Relaxed structures: GeS2

In GeS2, one S atom in 16 was replaced by Se, Br or Te. All runs used one cell of 24 atoms, in which the atoms and the lattice relaxed.

GeS2 (P42/nmc), relaxed in r2SCAN+D3(BJ) (our DFT code):
{"group": "P4_2/nmc", "origin": 2, "cell": {"a": 3.476, "c": 11.012}, "sites": [["Ge", "2a", 0.25, 0.75, 0.25], ["S", "4d", 0.25, 0.25, 0.1224]]}

GeS2 (P42/nmc), relaxed in optPBE-vdW (VASP):
{"group": "P4_2/nmc", "origin": 2, "cell": {"a": 3.532, "c": 11.257}, "sites": [["Ge", "2a", 0.25, 0.75, 0.25], ["S", "4d", 0.25, 0.25, 0.123]]}

GeS2 (P42/nmc), relaxed in LDA (CP2K):
{"group": "P4_2/nmc", "origin": 2, "cell": {"a": 3.436, "c": 10.438}, "sites": [["Ge", "2a", 0.25, 0.75, 0.25], ["S", "4d", 0.25, 0.25, 0.1152]]}

Se substituting for S in GeS2 (P42/nmc), 1 in 16, relaxed in r2SCAN+D3(BJ) (our DFT code):
24
Lattice="0 6.9887 0 -6.963 0 0 3.4815 3.4943 11.052" pbc="T T T"
Ge -5.222 1.745 0.028
Ge -1.741 1.727 0.016
Ge -5.222 5.244 0.028
Ge -1.741 5.262 0.016
S -3.478 1.744 1.427
S -0.003 1.744 1.427
S -3.478 5.245 1.427
S -0.003 5.245 1.427
S -5.222 3.494 4.11
S -1.741 3.494 4.107
S -5.222 6.989 4.118
S -1.741 6.989 4.116
Ge -3.48 3.494 5.511
Ge -0.001 3.494 5.511
Ge -3.481 6.989 5.52
Ge -0.001 6.989 5.52
S -3.478 5.238 6.917
S -0.004 5.238 6.917
S -3.478 8.739 6.917
S -0.004 8.739 6.917
Se 1.741 6.989 9.516
S -1.741 3.494 9.675
S 1.741 3.494 9.67
S -1.741 6.989 9.685

Se substituting for S in GeS2 (P42/nmc), 1 in 16, relaxed in rVV10 (our DFT code):
24
Lattice="0 7.1259 0 -7.0958 0 0 3.5479 3.5629 10.901" pbc="T T T"
Ge -5.322 1.779 0.03
Ge -1.774 1.76 0.015
Ge -5.322 5.347 0.03
Ge -1.774 5.366 0.015
S -3.544 1.778 1.458
S -0.003 1.778 1.458
S -3.544 5.348 1.458
S -0.003 5.348 1.458
S -5.322 3.563 4.004
S -1.774 3.563 3.999
S -5.322 7.126 4.013
S -1.774 7.126 4.011
Ge -3.546 3.563 5.434
Ge -0.002 3.563 5.434
Ge -3.546 7.126 5.445
Ge -0.001 7.126 5.445
S -3.543 5.34 6.871
S -0.005 5.34 6.871
S -3.543 8.911 6.871
S -0.005 8.911 6.871
Se 1.774 7.126 9.322
S -1.774 3.563 9.495
S 1.774 3.563 9.492
S -1.774 7.126 9.508

Se substituting for S in GeS2 (P42/nmc), 1 in 16, relaxed in optPBE-vdW (VASP):
24
Lattice="0 7.1067 0 -7.0767 0 0 3.5384 3.5533 11.2936" pbc="T T T"
Ge -5.308 1.774 0.026
Ge -1.769 1.755 0.01
Ge -5.308 5.333 0.026
Ge -1.769 5.351 0.01
S -3.534 1.773 1.449
S -0.004 1.773 1.449
S -3.534 5.334 1.449
S -0.004 5.334 1.449
S -5.308 3.553 4.211
S -1.769 3.553 4.208
S -5.308 7.107 4.217
S -1.769 7.107 4.215
Ge -3.537 3.553 5.637
Ge -0.001 3.553 5.637
Ge -3.537 7.107 5.644
Ge -0.001 7.107 5.644
S -3.534 5.327 7.067
S -0.004 5.327 7.067
S -3.534 8.886 7.067
S -0.004 8.886 7.067
Se 1.769 7.107 9.715
S -1.769 3.553 9.89
S 1.769 3.553 9.884
S -1.769 7.107 9.901

Se substituting for S in GeS2 (P42/nmc), 1 in 16, relaxed in r2SCAN+rVV10 (our DFT code):
24
Lattice="0 6.9942 0 -6.9685 0 0 3.4842 3.4971 11.033" pbc="T T T"
Ge -5.226 1.747 0.027
Ge -1.742 1.728 0.016
Ge -5.226 5.248 0.027
Ge -1.742 5.266 0.016
S -3.481 1.745 1.429
S -0.003 1.745 1.429
S -3.481 5.249 1.429
S -0.003 5.249 1.429
S -5.226 3.497 4.098
S -1.742 3.497 4.095
S -5.226 6.994 4.106
S -1.742 6.994 4.105
Ge -3.483 3.497 5.502
Ge -0.001 3.497 5.502
Ge -3.483 6.994 5.511
Ge -0.001 6.994 5.511
S -3.48 5.242 6.911
S -0.004 5.242 6.911
S -3.48 8.747 6.911
S -0.004 8.747 6.911
Se 1.742 6.994 9.494
S 1.742 3.497 9.647
S -1.742 3.497 9.653
S -1.742 6.994 9.662

Se substituting for S in GeS2 (P42/nmc), 1 in 16, relaxed in HSE06+D3(BJ) (our DFT code):
24
Lattice="0 6.9397 0 -6.9142 0 0 3.4571 3.4699 10.8185" pbc="T T T"
Ge -5.186 1.733 0.025
Ge -1.729 1.715 0.017
Ge -5.186 5.207 0.025
Ge -1.729 5.225 0.017
S -3.455 1.732 1.422
S -0.002 1.732 1.422
S -3.455 5.208 1.422
S -0.002 5.208 1.422
S -5.186 3.47 3.998
S -1.729 3.47 3.994
S -5.186 6.94 4.006
S -1.729 6.94 4.004
Ge -3.456 3.47 5.395
Ge -0.002 3.47 5.395
Ge -3.456 6.94 5.404
Ge -0.001 6.94 5.404
S -3.452 5.201 6.797
S -0.005 5.201 6.797
S -3.452 8.679 6.797
S -0.005 8.679 6.797
Se 1.729 6.94 9.288
S -1.729 3.47 9.443
S 1.729 3.47 9.439
S -1.729 6.94 9.451

Se substituting for S in GeS2 (P42/nmc), 1 in 16, relaxed in LDA (CP2K):
24
Lattice="0 6.9103 0 -6.8832 0 0 3.4416 3.4551 10.4753" pbc="T T T"
Ge -5.162 1.726 0.027
Ge -1.721 1.705 0.018
Ge -5.162 5.184 0.027
Ge -1.721 5.205 0.018
S -3.439 1.724 1.43
S -0.002 1.724 1.43
S -3.439 5.186 1.43
S -0.002 5.186 1.43
S -5.162 3.455 3.818
S -1.721 3.455 3.812
S -5.162 6.91 3.828
S -1.721 6.91 3.826
Ge -3.439 3.455 5.22
Ge -0.002 3.455 5.22
Ge -3.44 6.91 5.232
Ge -0.001 6.91 5.232
S -3.436 5.178 6.63
S -0.006 5.178 6.63
S -3.436 8.642 6.63
S -0.006 8.642 6.63
Se 1.721 6.91 8.935
S -1.721 3.455 9.097
S 1.721 3.455 9.094
S -1.721 6.91 9.108

Br substituting for S in GeS2 (P42/nmc), 1 in 16, relaxed in r2SCAN+D3(BJ) (our DFT code) (doubtful):
24
Lattice="0 7.0624 0 -6.9879 0 0 3.4939 3.5312 11.1331" pbc="T T T"
Ge -5.241 1.748 0.04
Ge -5.241 5.314 0.04
Ge -1.747 1.687 0.079
Ge -1.747 5.376 0.079
S -3.521 1.759 1.458
S 0.027 1.759 1.458
S -3.521 5.303 1.458
S 0.027 5.303 1.458
S -5.241 3.531 4.142
S -1.747 3.531 4.125
S -5.241 7.062 4.147
S -1.747 7.062 4.153
Ge -3.489 3.531 5.535
Ge -0.005 3.531 5.535
Ge -3.495 7.062 5.552
Ge 0.001 7.062 5.552
S -3.489 5.289 6.935
S -0.005 5.289 6.935
S -3.489 8.836 6.935
S -0.005 8.836 6.935
Br 1.747 7.062 9.427
S -1.747 3.531 9.765
S 1.747 3.531 9.79
S -1.747 7.062 9.796

Br substituting for S in GeS2 (P42/nmc), 1 in 16, relaxed in rVV10 (our DFT code):
24
Lattice="0 7.2251 0 -7.141 0 0 3.5705 3.6126 10.8694" pbc="T T T"
Ge -5.356 1.79 0.021
Ge -5.356 5.436 0.021
Ge -1.785 1.7 0.085
Ge -1.785 5.525 0.085
S -3.6 1.804 1.475
S 0.03 1.804 1.475
S -3.6 5.421 1.475
S 0.03 5.421 1.475
S -5.356 3.613 3.995
S -1.785 3.613 3.972
S -5.356 7.225 3.984
S -1.785 7.225 3.99
Ge -3.564 3.613 5.415
Ge -0.007 3.613 5.415
Ge -3.569 7.225 5.417
Ge -0.001 7.225 5.417
S -3.565 5.414 6.835
S -0.006 5.414 6.835
S -3.565 9.037 6.835
S -0.006 9.037 6.835
Br 1.785 7.225 9.213
S -1.785 3.613 9.456
S 1.785 3.613 9.475
S -1.785 7.225 9.487

Br substituting for S in GeS2 (P42/nmc), 1 in 16, relaxed in optPBE-vdW (VASP):
24
Lattice="0 7.1857 0 -7.116 0 0 3.558 3.5928 11.3496" pbc="T T T"
Ge -5.337 1.779 0.042
Ge -5.337 5.407 0.042
Ge -1.779 1.711 0.084
Ge -1.779 5.475 0.084
S -3.588 1.793 1.484
S 0.03 1.793 1.484
S -3.588 5.393 1.484
S 0.03 5.393 1.484
S -5.337 3.593 4.227
S -1.779 3.593 4.212
S -5.337 7.186 4.225
S -1.779 7.186 4.23
Ge -3.554 3.593 5.645
Ge -0.004 3.593 5.645
Ge -3.558 7.186 5.653
Ge 0 7.186 5.653
S -3.554 5.384 7.065
S -0.004 5.384 7.065
S -3.554 8.988 7.065
S -0.004 8.988 7.065
Br 1.779 7.186 9.629
S -1.779 3.593 9.959
S 1.779 3.593 9.977
S -1.779 7.186 9.991

Br substituting for S in GeS2 (P42/nmc), 1 in 16, relaxed in r2SCAN+rVV10 (our DFT code):
24
Lattice="0 7.066 0 -6.9943 0 0 3.4971 3.533 11.1069" pbc="T T T"
Ge -5.246 1.749 0.039
Ge -5.246 5.317 0.039
Ge -1.749 1.688 0.08
Ge -1.749 5.378 0.08
S -3.525 1.76 1.461
S 0.028 1.76 1.461
S -3.525 5.306 1.461
S 0.028 5.306 1.461
S -5.246 3.533 4.126
S -1.749 3.533 4.109
S -5.246 7.066 4.131
S -1.749 7.066 4.137
Ge -3.492 3.533 5.522
Ge -0.005 3.533 5.522
Ge -3.498 7.066 5.539
Ge 0.001 7.066 5.539
S -3.492 5.291 6.925
S -0.005 5.291 6.925
S -3.492 8.841 6.925
S -0.005 8.841 6.925
Br 1.749 7.066 9.402
S -1.749 3.533 9.734
S 1.749 3.533 9.76
S -1.749 7.066 9.765

Br substituting for S in GeS2 (P42/nmc), 1 in 16, relaxed in HSE06+D3(BJ) (our DFT code):
24
Lattice="0 7.0197 0 -6.9277 0 0 3.4639 3.5099 10.9147" pbc="T T T"
Ge -5.196 1.74 0.044
Ge -5.196 5.28 0.044
Ge -1.732 1.669 0.069
Ge -1.732 5.35 0.069
S -3.483 1.745 1.456
S 0.019 1.745 1.456
S -3.483 5.275 1.456
S 0.019 5.275 1.456
S -5.196 3.51 4.033
S -1.732 3.51 4.014
S -5.196 7.02 4.043
S -1.732 7.02 4.046
Ge -3.458 3.51 5.423
Ge -0.006 3.51 5.423
Ge -3.464 7.02 5.444
Ge 0 7.02 5.444
S -3.458 5.255 6.821
S -0.006 5.255 6.821
S -3.458 8.785 6.821
S -0.006 8.785 6.821
Br 1.732 7.02 9.242
S -1.732 3.51 9.556
S 1.732 3.51 9.565
S -1.732 7.02 9.581

Br substituting for S in GeS2 (P42/nmc), 1 in 16, relaxed in LDA (CP2K):
24
Lattice="0 6.9853 0 -6.9033 0 0 3.4516 3.4927 10.5482" pbc="T T T"
Ge -5.177 1.729 0.037
Ge -5.177 5.256 0.037
Ge -1.726 1.658 0.098
Ge -1.726 5.328 0.098
S -3.478 1.737 1.468
S 0.027 1.737 1.468
S -3.478 5.248 1.468
S 0.027 5.248 1.468
S -5.177 3.493 3.842
S -1.726 3.493 3.81
S -5.177 6.985 3.844
S -1.726 6.985 3.86
Ge -3.442 3.493 5.232
Ge -0.01 3.493 5.232
Ge -3.453 6.985 5.258
Ge 0.001 6.985 5.258
S -3.443 5.226 6.638
S -0.008 5.226 6.638
S -3.443 8.745 6.638
S -0.008 8.745 6.638
Br 1.726 6.985 8.857
S -1.726 3.493 9.176
S 1.726 3.493 9.213
S -1.726 6.985 9.209

Te substituting for S in GeS2 (P42/nmc), 1 in 16, relaxed in r2SCAN+D3(BJ) (our DFT code):
24
Lattice="0 7.0486 0 -6.9794 0 0 3.4897 3.5243 11.2077" pbc="T T T"
Ge -1.745 1.724 0.056
Ge -5.235 1.754 0.102
Ge -5.235 5.295 0.102
Ge -1.745 5.324 0.056
S -3.478 1.755 1.484
S -0.012 1.755 1.484
S -3.478 5.294 1.484
S -0.012 5.294 1.484
S -5.235 3.524 4.143
S -1.745 3.524 4.132
S -5.235 7.049 4.172
S -1.745 7.049 4.168
Ge -3.485 3.524 5.537
Ge -0.004 3.524 5.537
Ge -3.487 7.049 5.57
Ge -0.002 7.049 5.57
S -3.48 5.274 6.951
S -0.01 5.274 6.951
S -3.48 8.823 6.951
S -0.01 8.823 6.951
Te 1.745 7.049 9.468
S -1.745 3.524 9.901
S 1.745 3.524 9.887
S -1.745 7.049 9.934

Te substituting for S in GeS2 (P42/nmc), 1 in 16, relaxed in rVV10 (our DFT code):
24
Lattice="0 7.1941 0 -7.1079 0 0 3.5539 3.5971 11.0443" pbc="T T T"
Ge -5.331 1.786 0.098
Ge -1.777 1.757 0.054
Ge -5.331 5.408 0.098
Ge -1.777 5.437 0.054
S -3.544 1.79 1.512
S -0.01 1.79 1.512
S -3.544 5.404 1.512
S -0.01 5.404 1.512
S -5.331 3.597 4.032
S -1.777 3.597 4.015
S -5.331 7.194 4.068
S -1.777 7.194 4.062
Ge -3.548 3.597 5.457
Ge -0.006 3.597 5.457
Ge -3.55 7.194 5.496
Ge -0.004 7.194 5.496
S -3.541 5.384 6.905
S -0.013 5.384 6.905
S -3.541 9.004 6.905
S -0.013 9.004 6.905
Te 1.777 7.194 9.255
S -1.777 3.597 9.698
S 1.777 3.597 9.696
S -1.777 7.194 9.738

Te substituting for S in GeS2 (P42/nmc), 1 in 16, relaxed in optPBE-vdW (VASP):
24
Lattice="0 7.17 0 -7.0906 0 0 3.5453 3.585 11.4155" pbc="T T T"
Ge -1.773 1.756 0.044
Ge -1.773 5.415 0.044
Ge -5.318 1.782 0.098
Ge -5.318 5.388 0.098
S -3.532 1.786 1.502
S -0.014 1.786 1.502
S -3.532 5.385 1.502
S -0.014 5.385 1.502
S -5.318 3.585 4.229
S -1.773 3.585 4.219
S -5.318 7.17 4.259
S -1.773 7.17 4.255
Ge -3.542 3.585 5.651
Ge -0.004 3.585 5.651
Ge -3.542 7.17 5.682
Ge -0.003 7.17 5.682
S -3.535 5.369 7.089
S -0.01 5.369 7.089
S -3.535 8.972 7.089
S -0.01 8.972 7.089
Te 1.773 7.17 9.619
S -1.773 3.585 10.078
S 1.773 3.585 10.066
S -1.773 7.17 10.114

Te substituting for S in GeS2 (P42/nmc), 1 in 16, relaxed in r2SCAN+rVV10 (our DFT code):
24
Lattice="0 7.054 0 -6.9849 0 0 3.4925 3.527 11.1876" pbc="T T T"
Ge -1.746 1.726 0.056
Ge -5.239 1.755 0.101
Ge -5.239 5.299 0.101
Ge -1.746 5.328 0.056
S -3.481 1.756 1.487
S -0.011 1.756 1.487
S -3.481 5.298 1.487
S -0.011 5.298 1.487
S -5.239 3.527 4.129
S -1.746 3.527 4.118
S -5.239 7.054 4.161
S -1.746 7.054 4.157
Ge -3.488 3.527 5.527
Ge -0.005 3.527 5.527
Ge -3.49 7.054 5.562
Ge -0.002 7.054 5.562
S -3.483 5.278 6.944
S -0.01 5.278 6.944
S -3.483 8.83 6.944
S -0.01 8.83 6.944
Te 1.746 7.054 9.445
S -1.746 3.527 9.877
S 1.746 3.527 9.864
S -1.746 7.054 9.91

Te substituting for S in GeS2 (P42/nmc), 1 in 16, relaxed in HSE06+D3(BJ) (our DFT code):
24
Lattice="0 6.995 0 -6.9305 0 0 3.4652 3.4975 10.943" pbc="T T T"
Ge -5.198 1.741 0.088
Ge -1.733 1.711 0.054
Ge -5.198 5.254 0.088
Ge -1.733 5.284 0.054
S -3.458 1.74 1.473
S -0.007 1.74 1.473
S -3.458 5.255 1.473
S -0.007 5.255 1.473
S -5.198 3.497 4.021
S -1.733 3.497 4.007
S -1.733 6.995 4.049
S -5.198 6.995 4.055
Ge -3.46 3.497 5.41
Ge -0.006 3.497 5.41
Ge -3.462 6.995 5.448
Ge -0.003 6.995 5.448
S -3.453 5.231 6.823
S -0.013 5.231 6.823
S -3.453 8.759 6.823
S -0.013 8.759 6.823
Te 1.733 6.995 9.216
S -1.733 3.497 9.626
S 1.733 3.497 9.617
S -1.733 6.995 9.656

Te substituting for S in GeS2 (P42/nmc), 1 in 16, relaxed in LDA (CP2K):
24
Lattice="0 6.9717 0 -6.8945 0 0 3.4472 3.4858 10.6422" pbc="T T T"
Ge -5.171 1.733 0.101
Ge -1.724 1.699 0.066
Ge -5.171 5.239 0.101
Ge -1.724 5.273 0.066
S -3.439 1.735 1.491
S -0.008 1.735 1.491
S -3.439 5.236 1.491
S -0.008 5.236 1.491
S -5.171 3.486 3.849
S -1.724 3.486 3.83
S -5.171 6.972 3.889
S -1.724 6.972 3.885
Ge -3.44 3.486 5.244
Ge -0.007 3.486 5.244
Ge -3.444 6.972 5.29
Ge -0.003 6.972 5.29
S -3.434 5.215 6.669
S -0.014 5.215 6.669
S -3.434 8.729 6.669
S -0.014 8.729 6.669
Te 1.724 6.972 8.905
S -1.724 3.486 9.331
S 1.724 3.486 9.328
S -1.724 6.972 9.369
